Relaxed structures: Zn6S4SeTe

In Zn6S4SeTe, one Zn atom in 18 (site 3 of 6) was replaced by Sb or Au. All runs used one cell of 36 atoms, in which the atoms and the lattice relaxed.

Sb substituting for Zn (site 3 of 6) in Zn6S4SeTe (P3m1), 1 in 18, spin-polarized, relaxed in PBEsol (VASP):
{"group": "P31m", "cell": {"a": 6.74, "c": 19.709}, "sites": [["S", "1a", 0, 0, 0.1106], ["S", "1a", 0, 0, 0.7941], ["S", "2b", "1/3", "2/3", 0.108], ["S", "2b", "1/3", "2/3", 0.8014], ["S", "3c", 0, 0.3313, 0.9538], ["S", "3c", 0, 0.3459, 0.6441], ["Sb", "1a", 0, 0, 0.3519], ["Se", "3c", 0, 0.3392, 0.2697], ["Te", "1a", 0, 0, 0.4998], ["Te", "2b", "1/3", "2/3", 0.454], ["Zn", "1a", 0, 0, 0.6729], ["Zn", "1a", 0, 0, 0.9921], ["Zn", "2b", "1/3", "2/3", 0.3176], ["Zn", "2b", "1/3", "2/3", 0.684], ["Zn", "2b", "1/3", "2/3", 0.9892], ["Zn", "3c", 0, 0.3287, 0.8352], ["Zn", "3c", 0, 0.3361, 0.1444], ["Zn", "3c", 0, 0.3667, 0.5261]]}

Au substituting for Zn (site 3 of 6) in Zn6S4SeTe (P3m1), 1 in 18, relaxed in PBEsol (VASP):
{"group": "P31m", "cell": {"a": 6.73, "c": 19.445}, "sites": [["Au", "1a", 0, 0, 0.3337], ["S", "1a", 0, 0, 0.1141], ["S", "1a", 0, 0, 0.7971], ["S", "2b", "1/3", "2/3", 0.1123], ["S", "2b", "1/3", "2/3", 0.7987], ["S", "3c", 0, 0.3324, 0.9555], ["S", "3c", 0, 0.3358, 0.641], ["Se", "3c", 0, 0.3381, 0.2759], ["Te", "1a", 0, 0, 0.4662], ["Te", "2b", "1/3", "2/3", 0.4573], ["Zn", "1a", 0, 0, 0.6774], ["Zn", "1a", 0, 0, 0.9947], ["Zn", "2b", "1/3", "2/3", 0.3188], ["Zn", "2b", "1/3", "2/3", 0.6796], ["Zn", "2b", "1/3", "2/3", 0.9931], ["Zn", "3c", 0, 0.3322, 0.8362], ["Zn", "3c", 0, 0.3352, 0.1506], ["Zn", "3c", 0, 0.3405, 0.5231]]}
